Relaxed structures: Pb2SSe

One point defect at a time was put into Pb2SSe: Pb vacancy (next to 2 S and 4 Se); Se-on-Pb antisite (next to 2 S and 4 Se). The perfect cell has 32 atoms. Its lattice was held, and the atoms relaxed.

Pb2SSe (P4/mmm), relaxed in LDA (VASP):
{"group": "P4/mmm", "cell": {"a": 4.212, "c": 5.953}, "sites": [["Pb", "1a", 0, 0, 0], ["Pb", "1d", 0.5, 0.5, 0.5], ["S", "1b", 0, 0, 0.5], ["Se", "1c", 0.5, 0.5, 0]]}

A neutral Pb vacancy (next to 2 S and 4 Se) in Pb2SSe (P4/mmm), 32-atom cell, relaxed in LDA (VASP):
{"group": "I4/mmm", "cell": {"a": 11.914, "c": 11.905}, "sites": [["Pb", "2b", 0, 0, 0.5], ["Pb", "4c", 0, 0.5, 0], ["Pb", "8h", 0.2459, 0.2459, 0], ["Pb", "16n", 0, 0.2456, 0.2464], ["S", "4d", 0, 0.5, 0.25], ["S", "4e", 0, 0, 0.2591], ["S", "8f", 0.25, 0.25, 0.25], ["Se", "8i", 0, 0.248, 0], ["Se", "8j", 0, 0.2498, 0.5]]}

A neutral Se-on-Pb antisite (next to 2 S and 4 Se) in Pb2SSe (P4/mmm), 32-atom cell, spin-polarized, relaxed in LDA (VASP):
32
Lattice="8.4246 0 5.9527 0 8.4246 5.9527 0 -8.4246 5.9527" pbc="T T T"
S 0.004 -4.19 2.985
Pb 2.059 -2.094 2.986
Pb 2.033 2.052 2.983
S 0.02 0.038 3.136
Se 2.035 -6.372 5.964
Pb 4.102 -4.305 5.965
Se 2.126 -2.103 5.963
Se 6.52 -1.888 5.963
Se 8.254 -0.153 5.963
Pb 4.175 0.029 5.964
Se 2.119 2.136 5.963
Se 6.38 2.054 5.963
Pb 0.011 4.193 5.964
Pb 4.203 4.221 5.965
Se 2.036 6.398 5.963
S 0.02 0.037 8.791
S 4.217 -8.402 8.941
S 0.004 -4.189 8.941
S 4.242 -4.166 8.925
Pb 2.058 -2.094 8.94
S 4.218 0.022 8.937
Pb 2.033 2.052 8.944
Pb 6.311 2.077 8.939
Pb 6.293 6.312 8.915
Pb 6.294 -2.112 8.964
S 4.241 4.258 8.952
Pb 8.406 -4.222 11.917
Se 6.319 -2.087 11.916
Pb 4.184 0 11.917
Pb 8.412 0.006 11.917
Se 6.304 2.145 11.916
Pb 6.311 2.078 14.893
